Relaxed structures: LaPdGa2Si

In LaPdGa2Si, one Si atom in 5 was replaced by Ni or In. All runs used one cell of 25 atoms, in which the atoms and the lattice relaxed.

LaPdGa2Si (C2), relaxed in r2SCAN:
{"group": "C2", "cell": {"a": 5.987, "b": 10.587, "c": 4.228, "beta": 134.89}, "sites": [["Ga", "2a", 0, 0.6174, 0], ["Ga", "2b", 0, 0.2501, 0.5], ["La", "2a", 0, 0.0007, 0], ["Pd", "2b", 0, 0.7602, 0.5], ["Si", "2a", 0, 0.3832, 0]]}

LaPdGa2Si (C2), relaxed in PBEsol:
{"group": "C2", "cell": {"a": 5.914, "b": 10.558, "c": 4.179, "beta": 134.92}, "sites": [["Ga", "2a", 0, 0.6167, 0], ["Ga", "2b", 0, 0.2503, 0.5], ["La", "2a", 0, 0.0003, 0], ["Pd", "2b", 0, 0.76, 0.5], ["Si", "2a", 0, 0.3842, 0]]}

LaPdGa2Si (C2), relaxed in r2SCAN+rVV10:
{"group": "C2", "cell": {"a": 5.961, "b": 10.558, "c": 4.21, "beta": 134.89}, "sites": [["Ga", "2a", 0, 0.6173, 0], ["Ga", "2b", 0, 0.2501, 0.5], ["La", "2a", 0, 0.0008, 0], ["Pd", "2b", 0, 0.76, 0.5], ["Si", "2a", 0, 0.3834, 0]]}

LaPdGa2Si (C2), relaxed in HSE06:
{"group": "C2", "cell": {"a": 5.963, "b": 10.649, "c": 4.202, "beta": 134.74}, "sites": [["Ga", "2a", 0, 0.6168, 0], ["Ga", "2b", 0, 0.2502, 0.5], ["La", "2a", 0, 0, 0], ["Pd", "2b", 0, 0.7604, 0.5], ["Si", "2a", 0, 0.3842, 0]]}

Ni substituting for Si in LaPdGa2Si (C2), 1 in 5, relaxed in r2SCAN:
25
Lattice="-6.3701 -2.1774 -5.2182 -6.3701 -2.1774 5.2182 -2.0896 6.432 -5.2182" pbc="T T T"
Pd -8.346 2.38 -7.79
Ga -6.34 4.265 -7.833
La -10.536 2.07 -5.349
La -6.359 2.122 -5.158
Ga -8.48 -0.04 -4.183
Ga -12.641 -0.04 -4.039
Ga -4.319 -0.04 -4.039
Ga -4.183 4.251 -3.856
Ga -8.386 -2.069 -2.609
Ga -8.574 1.989 -2.609
Pd -10.548 -0.047 -2.502
Pd -6.412 -0.033 -2.502
Ga -4.146 2.009 -2.519
Pd -6.34 4.265 -2.469
Si -10.569 -2.178 -1.283
Si -6.391 2.098 -1.283
Ni -2.11 2.137 -1.31
Si -6.346 -2.097 -1.121
Si -10.614 2.017 -1.121
La -8.48 -0.04 0.146
La -4.231 -0.024 0.06
Ga -6.407 -2.154 1.362
Pd -8.614 -2.46 2.646
Ga -6.443 0.088 2.699
La -6.424 -2.15 5.087

Ni substituting for Si in LaPdGa2Si (C2), 1 in 5, relaxed in PBEsol:
25
Lattice="-6.2928 -2.1449 -5.2167 -6.2928 -2.1449 5.2167 -2.0664 6.3425 -5.2167" pbc="T T T"
Pd -8.251 2.305 -7.783
Ga -6.265 4.207 -7.834
La -10.414 2.045 -5.338
La -6.284 2.096 -5.155
Ga -12.499 -0.034 -4.062
Ga -8.378 -0.037 -4.147
Ga -4.257 -0.04 -4.062
Ga -4.136 4.181 -3.869
Ga -8.284 -2.06 -2.604
Ga -8.472 1.987 -2.604
Pd -10.449 -0.024 -2.503
Pd -6.307 -0.05 -2.503
Ga -4.063 1.974 -2.517
Pd -6.265 4.207 -2.478
Si -10.453 -2.141 -1.289
Si -6.303 2.067 -1.289
Ni -2.085 2.108 -1.252
Si -6.262 -2.088 -1.115
Si -10.494 2.015 -1.115
La -8.378 -0.037 0.102
La -4.179 -0.025 0.062
Ga -6.328 -2.11 1.348
Pd -8.505 -2.379 2.65
Ga -6.4 0.097 2.7
La -6.342 -2.119 5.095

Ni substituting for Si in LaPdGa2Si (C2), 1 in 5, relaxed in r2SCAN+rVV10:
25
Lattice="-6.3439 -2.1669 -5.2029 -6.3439 -2.1669 5.2029 -2.0814 6.4025 -5.2029" pbc="T T T"
Pd -8.314 2.36 -7.767
Ga -6.314 4.245 -7.81
La -10.494 2.061 -5.33
La -6.334 2.112 -5.143
Ga -8.445 -0.039 -4.167
Ga -12.59 -0.039 -4.029
Ga -4.3 -0.039 -4.029
Ga -4.167 4.232 -3.846
Ga -8.351 -2.062 -2.6
Ga -8.539 1.984 -2.6
Pd -10.505 -0.041 -2.499
Pd -6.386 -0.038 -2.499
Ga -4.128 2.002 -2.513
Pd -6.314 4.245 -2.465
Si -10.526 -2.164 -1.279
Si -6.364 2.086 -1.279
Ni -2.101 2.128 -1.302
Si -6.319 -2.091 -1.116
Si -10.572 2.012 -1.116
La -8.445 -0.039 0.143
La -4.213 -0.024 0.059
Ga -6.38 -2.143 1.357
Pd -8.577 -2.439 2.638
Ga -6.419 0.086 2.69
La -6.397 -2.139 5.076

Ni substituting for Si in LaPdGa2Si (C2), 1 in 5, relaxed in HSE06:
25
Lattice="-6.3609 -2.1813 -5.2301 -6.3609 -2.1813 5.2301 -2.0832 6.434 -5.2301" pbc="T T T"
Pd -8.328 2.402 -7.815
Ga -6.327 4.264 -7.843
La -10.524 2.074 -5.37
La -6.339 2.128 -5.173
Ga -8.466 -0.044 -4.22
Ga -12.616 -0.049 -4.05
Ga -4.317 -0.039 -4.05
Ga -4.171 4.249 -3.859
Ga -8.37 -2.065 -2.616
Ga -8.562 1.977 -2.616
Pd -10.523 -0.053 -2.506
Pd -6.409 -0.035 -2.506
Ga -4.146 2.006 -2.514
Pd -6.327 4.264 -2.471
Si -10.547 -2.183 -1.281
Si -6.385 2.095 -1.281
Ni -2.105 2.137 -1.332
Si -6.339 -2.097 -1.109
Si -10.593 2.009 -1.109
La -8.466 -0.044 0.144
La -4.233 -0.035 0.057
Ga -6.4 -2.156 1.371
Pd -8.604 -2.49 2.646
Ga -6.425 0.087 2.716
La -6.409 -2.162 5.091

In substituting for Si in LaPdGa2Si (C2), 1 in 5, relaxed in r2SCAN:
25
Lattice="-6.409 -2.1474 -5.3244 -6.409 -2.1474 5.3244 -2.1324 6.4307 -5.3244" pbc="T T T"
Pd -8.503 2.494 -7.995
Ga -6.406 4.284 -7.975
La -10.686 2.155 -5.367
La -6.397 2.152 -5.322
Ga -12.773 0.004 -4.062
Ga -8.544 -0.005 -4.078
Ga -4.315 -0.013 -4.062
Ga -8.546 4.259 -4.018
Ga -4.265 4.31 -4.018
Ga -4.53 2.138 -2.707
Ga -8.463 -2.079 -2.633
Ga -8.625 2.07 -2.633
Pd -10.662 -0.047 -2.516
Pd -6.425 0.037 -2.516
Pd -6.406 4.284 -2.532
In -2.135 2.143 -1.477
Si -10.583 -2.153 -1.206
Si -6.375 -2.063 -1.16
Si -10.712 2.054 -1.16
Si -6.505 2.144 -1.206
La -4.282 -0.014 0.002
La -8.534 4.267 -0.042
La -8.544 -0.005 0.139
Ga -6.148 0 2.617
Pd -8.584 -2.504 2.654

In substituting for Si in LaPdGa2Si (C2), 1 in 5, relaxed in PBEsol:
25
Lattice="-6.3359 -2.1233 -5.3058 -6.3359 -2.1233 5.3058 -2.1056 6.3508 -5.3058" pbc="T T T"
Pd -8.397 2.454 -7.966
Ga -6.33 4.229 -7.939
La -10.563 2.127 -5.352
La -6.321 2.127 -5.307
Ga -12.615 0.001 -4.053
Ga -8.445 -0.008 -4.095
Ga -4.275 -0.016 -4.053
Ga -8.449 4.197 -4.002
Ga -4.211 4.262 -4.002
Ga -4.479 2.108 -2.698
Ga -8.367 -2.045 -2.624
Ga -8.524 2.03 -2.624
Pd -10.523 -0.045 -2.512
Pd -6.368 0.03 -2.512
Pd -6.33 4.229 -2.525
In -2.109 2.116 -1.474
Si -10.46 -2.13 -1.19
Si -6.431 2.115 -1.19
Si -6.305 -2.041 -1.141
Si -10.585 2.025 -1.141
La -4.233 -0.019 -0.001
La -8.433 4.209 -0.047
La -8.445 -0.008 0.14
Pd -8.493 -2.47 2.645
Ga -6.075 0 2.608

In substituting for Si in LaPdGa2Si (C2), 1 in 5, relaxed in r2SCAN+rVV10:
25
Lattice="-6.3799 -2.1383 -5.308 -6.3799 -2.1383 5.308 -2.1219 6.4007 -5.308" pbc="T T T"
Pd -8.463 2.475 -7.971
Ga -6.376 4.264 -7.949
La -10.636 2.142 -5.349
La -6.368 2.141 -5.305
Ga -12.712 0.003 -4.052
Ga -8.505 -0.006 -4.071
Ga -4.298 -0.015 -4.052
Ga -8.507 4.238 -4.005
Ga -4.245 4.29 -4.005
Ga -4.505 2.125 -2.699
Ga -8.426 -2.07 -2.625
Ga -8.583 2.059 -2.625
Pd -10.61 -0.044 -2.513
Pd -6.399 0.033 -2.513
Pd -6.376 4.264 -2.527
In -2.125 2.133 -1.468
Si -10.537 -2.143 -1.201
Si -6.348 -2.057 -1.153
Si -10.661 2.046 -1.153
Si -6.473 2.132 -1.201
La -4.261 -0.014 0.003
La -8.495 4.247 -0.041
La -8.505 -0.006 0.14
Pd -8.547 -2.486 2.645
Ga -6.124 0.001 2.609

In substituting for Si in LaPdGa2Si (C2), 1 in 5, relaxed in HSE06:
25
Lattice="-6.3721 -2.1492 -5.3559 -6.3721 -2.1492 5.3559 -2.1163 6.4244 -5.3559" pbc="T T T"
Pd -8.445 2.477 -8.034
Ga -6.365 4.278 -8.019
La -10.624 2.153 -5.404
La -6.351 2.151 -5.354
Ga -12.695 -0.001 -4.096
Ga -8.493 -0.009 -4.112
Ga -4.291 -0.018 -4.096
Ga -8.501 4.251 -4.045
Ga -4.229 4.304 -4.045
Ga -4.494 2.13 -2.722
Ga -8.416 -2.083 -2.649
Ga -8.57 2.064 -2.649
Pd -10.601 -0.043 -2.528
Pd -6.385 0.024 -2.528
Pd -6.365 4.278 -2.548
In -2.121 2.14 -1.468
Si -10.526 -2.155 -1.208
Si -6.34 -2.078 -1.159
Si -10.646 2.06 -1.159
Si -6.46 2.136 -1.208
La -4.262 -0.021 0.001
La -8.478 4.253 -0.048
La -8.493 -0.009 0.117
Ga -6.12 0.001 2.634
Pd -8.541 -2.495 2.678
